Relaxed structures: FeRhAu

In FeRhAu, every Fe atom was replaced by Cr, Mn or Co. Each began in the structure of FeRhAu, and the atoms and the lattice relaxed within its symmetry.

FeRhAu (P4/nmm), spin-polarized, relaxed in r2SCAN (VASP) (doubtful):
{"group": "P4/nmm", "origin": 2, "cell": {"a": 2.9, "c": 10.63}, "sites": [["Au", "2c", 0.25, 0.25, 0.3989], ["Fe", "2c", 0.25, 0.25, 0.7723], ["Rh", "2c", 0.25, 0.25, 0.0888]]}

CrRhAu (P4/nmm), not the ground state, relaxed in r2SCAN (VASP) (doubtful):
{"group": "P4/nmm", "origin": 2, "cell": {"a": 2.712, "c": 11.683}, "sites": [["Au", "2c", 0.25, 0.25, 0.3976], ["Cr", "2c", 0.25, 0.25, 0.7731], ["Rh", "2c", 0.25, 0.25, 0.0896]]}

MnRhAu (P4/nmm), spin-polarized, relaxed in r2SCAN (VASP):
{"group": "P4/nmm", "origin": 2, "cell": {"a": 2.851, "c": 11.397}, "sites": [["Au", "2c", 0.25, 0.25, 0.4012], ["Mn", "2c", 0.25, 0.25, 0.7696], ["Rh", "2c", 0.25, 0.25, 0.0787]]}

CoRhAu (P4/nmm), spin-polarized, relaxed in r2SCAN (VASP) (doubtful):
{"group": "P4/nmm", "origin": 2, "cell": {"a": 2.758, "c": 11.389}, "sites": [["Au", "2c", 0.25, 0.25, 0.3991], ["Co", "2c", 0.25, 0.25, 0.7698], ["Rh", "2c", 0.25, 0.25, 0.0861]]}
